Relaxed structures: U2N2Te

Films of U2N2Te with (101) faces were cut to different thicknesses. Each has the bulk's composition, and bare surfaces. The in-plane lattice was held at the bulk's, and all atoms relaxed.

U2N2Te (I4/mmm), spin-polarized, relaxed in PBEsol+D3(BJ)-ATM:
{"group": "I4/mmm", "cell": {"a": 3.797, "c": 12.148}, "sites": [["N", "4d", 0, 0.5, 0.25], ["Te", "2a", 0, 0, 0], ["U", "4e", 0, 0, 0.3445]]}

U2N2Te (I4/mmm), spin-polarized, relaxed in r2SCAN:
{"group": "I4/mmm", "cell": {"a": 3.9, "c": 12.809}, "sites": [["N", "4d", 0, 0.5, 0.25], ["Te", "2a", 0, 0, 0], ["U", "4e", 0, 0, 0.3398]]}

The (101) surface of U2N2Te (I4/mmm), 3.7 Å film, spin-polarized, relaxed in PBEsol+D3(BJ)-ATM:
5
Lattice="6.641 -0.0163 0 -1.0765 3.6411 0 0 0 15.5049" pbc="T T F"
N 1.999 0.591 6.777
U 0.466 2.118 6.849
Te 4.498 3.309 7.752
U 2.964 0.876 8.655
N 1.432 2.403 8.728

The (101) surface of U2N2Te (I4/mmm), 3.7 Å film, spin-polarized, relaxed in r2SCAN:
5
Lattice="6.973 0.0279 0 -1.1058 3.7403 0 0 0 15.5049" pbc="T T F"
N 2.057 0.608 6.793
U 0.497 2.181 6.909
Te 4.745 3.436 7.752
U 3.125 0.924 8.596
N 1.566 2.497 8.712

The (101) surface of U2N2Te (I4/mmm), 7.3 Å film, spin-polarized, relaxed in PBEsol+D3(BJ)-ATM:
10
Lattice="6.641 -0.0163 0 -1.0765 3.6411 0 0 0 19.1623" pbc="T T F"
U 0.496 2.126 6.708
N 1.967 0.582 6.776
Te 4.466 3.3 7.802
N 1.148 2.319 8.673
U 2.784 0.823 8.915
U -0.42 1.856 10.247
N 1.216 0.36 10.489
Te 3.462 3.003 11.361
N 0.397 2.097 12.387
U 1.868 0.552 12.455

The (101) surface of U2N2Te (I4/mmm), 7.3 Å film, spin-polarized, relaxed in r2SCAN:
10
Lattice="6.973 0.0279 0 -1.1058 3.7403 0 0 0 19.1623" pbc="T T F"
N 1.938 0.573 6.712
U 0.498 2.181 6.658
Te 4.695 3.422 7.726
N 1.223 2.395 8.659
U 2.855 0.844 8.865
U -0.355 1.929 10.298
N 1.277 0.378 10.503
Te 3.673 3.119 11.437
N 0.562 2.2 12.45
U 2.003 0.592 12.504

The (101) surface of U2N2Te (I4/mmm), 11.0 Å film, spin-polarized, relaxed in PBEsol+D3(BJ)-ATM:
15
Lattice="6.641 -0.0163 0 -1.0765 3.6411 0 0 0 22.8198" pbc="T T F"
U 0.511 2.131 6.705
N 1.972 0.583 6.796
Te 4.448 3.295 7.787
N 1.151 2.32 8.679
U 2.754 0.814 8.96
U -0.442 1.849 10.199
N 1.187 0.351 10.491
Te 3.431 2.994 11.41
N 0.11 2.012 12.329
U 1.739 0.514 12.621
U 5.184 1.533 13.86
N 0.146 0.043 14.141
Te 2.413 2.693 15.033
N 5.966 1.764 16.024
U 0.787 0.233 16.115

The (101) surface of U2N2Te (I4/mmm), 11.0 Å film, spin-polarized, relaxed in r2SCAN:
15
Lattice="6.973 0.0279 0 -1.1058 3.7403 0 0 0 22.8198" pbc="T T F"
U 0.474 2.174 6.583
N 1.914 0.566 6.664
Te 4.653 3.409 7.644
N 1.175 2.381 8.593
U 2.786 0.824 8.837
U -0.41 1.912 10.186
N 1.219 0.36 10.479
Te 3.623 3.105 11.41
N 0.159 2.081 12.341
U 1.788 0.529 12.634
U 5.565 1.645 13.983
N 0.203 0.06 14.227
Te 2.592 2.8 15.176
U 0.904 0.267 16.236
N -0.536 1.875 16.156
